Crystal record: Nb3WPt8 (Immm)

Nb3WPt8 was derived from TaPt2 (I4/mmm) by replacing 75% of the Ta by Nb in an ordered pattern, then replacing Ta by W.

How was it computed?
r2SCAN: meta-GGA DFT (our DFT code), gave the structure
HSE06: hybrid DFT (our DFT code), relaxed for itself
PBEsol: plane-wave DFT (our DFT code), relaxed for itself
SevenNet-l3i5: machine-learned potential, relaxed for itself

Computing times, on virtual CPUs of a shared AMD EPYC server
Method | k-points | One run
r2SCAN (our DFT code) | 7×7×7 | 2.4 min on 1 CPU
r2SCAN (VASP) | 7×7×7 | not given
PBEsol (our DFT code) | 7×7×7 | 99 s on 1 CPU
TM (VASP) | 7×7×7 | not given
LAK (VASP) | 7×7×7 | not given
HSE06 (our DFT code) | 7×7×7 | 61 s on 16 CPUs
HSE12s (our DFT code) | 7×7×7 | 78 s on 16 CPUs
SevenNet-l3i5 | n/a | under 1 s on 1 CPU
One run is the wall time to compute the 12-atom cell from scratch, at fixed geometry with those k-points, plus any analysis of its bands, orbitals and charges, which differs between methods.

HSE06 tends to make a metal's bands too wide and its moments too large, so a GGA is often nearer to measurement. The density of states is a broadened average over interpolated bands, and can be 20% or more from the value at the Fermi level itself.

Where are the atoms?
The crystal is orthorhombic (Immm). Its primitive cell in extended XYZ format, in Å:
12
Lattice="3.3894 -3.3894 0 -5.0876 -1.6982 -4.1852 5.0876 1.6982 -4.1852" pbc="T T T"
Nb -1.692 -5.081 -4.185
Nb -1.696 -1.696 -4.185
Nb 1.688 -1.701 -4.185
W 5.086 -1.693 -4.185
Pt 3.391 0.002 -5.551
Pt 1.667 -1.722 -1.361
Pt -0.002 -3.391 -5.562
Pt 3.417 -3.362 -5.546
Pt -0.002 -3.391 -2.808
Pt 3.417 -3.362 -2.825
Pt 3.391 0.002 -2.819
Pt 1.667 -1.722 -7.01

What does the calculation predict?
Property | r2SCAN | HSE06 | PBEsol | SevenNet-l3i5
Formation energy (eV/atom) | −0.618 | −0.713 | −0.570 | −0.586
Volume per atom (Å³) | 16.04 | 15.86 | 15.77 | 16.45
Bulk modulus (GPa) | n/a | n/a | 275 | 236
Density of states within 0.4 eV of E_F (states/eV per atom) | 0.45 | 0.33 | 0.51 | n/a

It has no band gap in r2SCAN, and the states at the Fermi level are mainly Nb d and Pt d. It has none in HSE06 or HSE12s either.

What is known of its stability?
At 0 K, SevenNet-l3i5 finds a vibration that is very soft or unstable.